Crystal record: CuGaAs2Se6 (P-31c)

This crystal was built from AgGaP2Se6 (P-31c) by replacing Ag by Cu, then replacing P by As.

Structure relaxed by r2SCAN+D3(BJ) in the program VASP. Also run on that structure: the hybrid HSE06+D3(BJ) (VASP). Relaxed separately: rev-vdW-DF2 (Quantum ESPRESSO).

Computing times, on virtual CPUs of a shared Intel Xeon server
Method | k-points | One run
r2SCAN+D3(BJ) (VASP) | 4×4×2 | not given
rev-vdW-DF2 (Quantum ESPRESSO) | 4×4×2 | 5.2 min on 8 CPUs
OFR2 (VASP) | 4×4×2 | not given
r2SCANh (VASP) | 2×2×1 | not given
HSE06+D3(BJ) (VASP) | 2×2×1 | not given
One run is the wall time to compute the 20-atom cell from scratch, at fixed geometry with those k-points, plus any analysis of its bands, orbitals and charges, which differs between methods.

A machine-learned potential finds that this structure, once disturbed, distorts and gains at least 65 meV per atom.

Property | Method and value
Band gap (eV) | r2SCAN+D3(BJ) gives 0.03, HSE06+D3(BJ) gives 0.69, rev-vdW-DF2 gives 0.00
Formation energy (eV/atom) | r2SCAN+D3(BJ) gives −0.135, rev-vdW-DF2 gives −0.058
Volume per atom (Å³) | r2SCAN+D3(BJ) gives 23.30, rev-vdW-DF2 gives 23.62

The r2SCAN+D3(BJ) gap is so narrow that the bands may be crossed or inverted.

The crystal is trigonal (P-31c). Its primitive cell in POSCAR format:
CuGaAs2Se6
1.0
-3.1868 5.5197 0
-3.1868 -5.5197 0
0 0 13.2474
As Ga Se Cu
4 2 12 2
Direct
0.3333 0.6667 0.6584
0.6667 0.3333 0.3416
0.3333 0.6667 0.8416
0.6667 0.3333 0.1584
0 0 0.25
0 0 0.75
0.9777 0.3054 0.6246
0.0223 0.6946 0.3754
0.6946 0.6723 0.6246
0.3054 0.3277 0.3754
0.3277 0.0223 0.6246
0.6723 0.9777 0.3754
0.6946 0.0223 0.8754
0.3054 0.9777 0.1246
0.3277 0.3054 0.8754
0.6723 0.6946 0.1246
0.9777 0.6723 0.8754
0.0223 0.3277 0.1246
0.3333 0.6667 0.25
0.6667 0.3333 0.75